Relaxed structures: TiVGe

Films of TiVGe with (001) faces were cut to different thicknesses. Each has the bulk's composition, and bare surfaces. Indices refer to the conventional cell of the ordered crystal (P4/nmm). The in-plane lattice was held at the bulk's, and all atoms relaxed.

TiVGe (P4/nmm), relaxed in r2SCAN+D3(BJ):
{"group": "P4/nmm", "origin": 2, "cell": {"a": 3.549, "c": 6.997}, "sites": [["Ge", "2c", 0.25, 0.25, 0.2644], ["Ti", "2c", 0.25, 0.25, 0.6381], ["V", "2a", 0.25, 0.75, 0]]}

The (001) surface of TiVGe (P4/nmm), 7.0 Å film, spin-polarized, relaxed in r2SCAN:
6
Lattice="3.5721 0 0 0 3.5721 0 0 0 18.0583" pbc="T T F"
Ti 0 1.786 6.75
Ge 1.786 0 7.097
V 0 0 9.029
V 1.786 1.786 9.029
Ge 0 1.786 10.961
Ti 1.786 0 11.308

The (001) surface of TiVGe (P4/nmm), 7.0 Å film, spin-polarized, relaxed in PBEsol:
6
Lattice="3.543 0 0 0 3.543 0 0 0 18.0583" pbc="T T F"
Ti 0 1.772 6.776
Ge 1.772 0 7.103
V 0 0 9.029
V 1.772 1.772 9.029
Ge 0 1.772 10.955
Ti 1.772 0 11.282

The (001) surface of TiVGe (P4/nmm), 7.0 Å film, spin-polarized, relaxed in r2SCAN+D3(BJ):
6
Lattice="3.5488 0 0 0 3.5488 0 0 0 18.0583" pbc="T T F"
Ti 0 1.774 6.736
Ge 1.774 0 7.096
V 0 0 9.029
V 1.774 1.774 9.029
Ge 0 1.774 10.963
Ti 1.774 0 11.322

The (001) surface of TiVGe (P4/nmm), 14.0 Å film, spin-polarized, relaxed in r2SCAN+D3(BJ):
12
Lattice="3.5488 0 0 0 3.5488 0 0 0 25.0519" pbc="T T F"
Ti 0 1.774 6.717
Ge 1.774 0 7.062
V 0 0 8.998
V 1.774 1.774 8.998
Ge 0 1.774 10.857
Ti 1.774 0 11.581
Ti 0 1.774 13.471
Ge 1.774 0 14.195
V 0 0 16.054
V 1.774 1.774 16.054
Ge 0 1.774 17.99
Ti 1.774 0 18.335

The (001) surface of TiVGe (P4/nmm), 21.0 Å film, spin-polarized, relaxed in r2SCAN:
18
Lattice="3.5721 0 0 0 3.5721 0 0 0 32.0454" pbc="T T F"
Ti 0 1.786 6.691
Ge 1.786 0 7.031
V 0 0 8.969
V 1.786 1.786 8.969
Ge 0 1.786 10.834
Ti 1.786 0 11.541
Ti 0 1.786 13.471
Ge 1.786 0 14.166
V 0 0 16.023
V 1.786 1.786 16.023
Ge 0 1.786 17.879
Ti 1.786 0 18.574
Ti 0 1.786 20.504
Ge 1.786 0 21.212
V 0 0 23.077
V 1.786 1.786 23.077
Ge 0 1.786 25.014
Ti 1.786 0 25.354

The (001) surface of TiVGe (P4/nmm), 21.0 Å film, spin-polarized, relaxed in PBEsol:
18
Lattice="3.543 0 0 0 3.543 0 0 0 32.0454" pbc="T T F"
Ti 0 1.772 6.77
Ge 1.772 0 7.076
V 0 0 8.998
V 1.772 1.772 8.998
Ge 0 1.772 10.862
Ti 1.772 0 11.569
Ti 0 1.772 13.485
Ge 1.772 0 14.171
V 0 0 16.023
V 1.772 1.772 16.023
Ge 0 1.772 17.874
Ti 1.772 0 18.56
Ti 0 1.772 20.476
Ge 1.772 0 21.183
V 0 0 23.048
V 1.772 1.772 23.048
Ge 0 1.772 24.969
Ti 1.772 0 25.276

The (001) surface of TiVGe (P4/nmm), 21.0 Å film, spin-polarized, relaxed in r2SCAN+D3(BJ):
18
Lattice="3.5488 0 0 0 3.5488 0 0 0 32.0454" pbc="T T F"
Ti 0 1.774 6.714
Ge 1.774 0 7.064
V 0 0 9
V 1.774 1.774 9
Ge 0 1.774 10.861
Ti 1.774 0 11.566
Ti 0 1.774 13.481
Ge 1.774 0 14.172
V 0 0 16.023
V 1.774 1.774 16.023
Ge 0 1.774 17.873
Ti 1.774 0 18.565
Ti 0 1.774 20.48
Ge 1.774 0 21.184
V 0 0 23.045
V 1.774 1.774 23.045
Ge 0 1.774 24.982
Ti 1.774 0 25.331
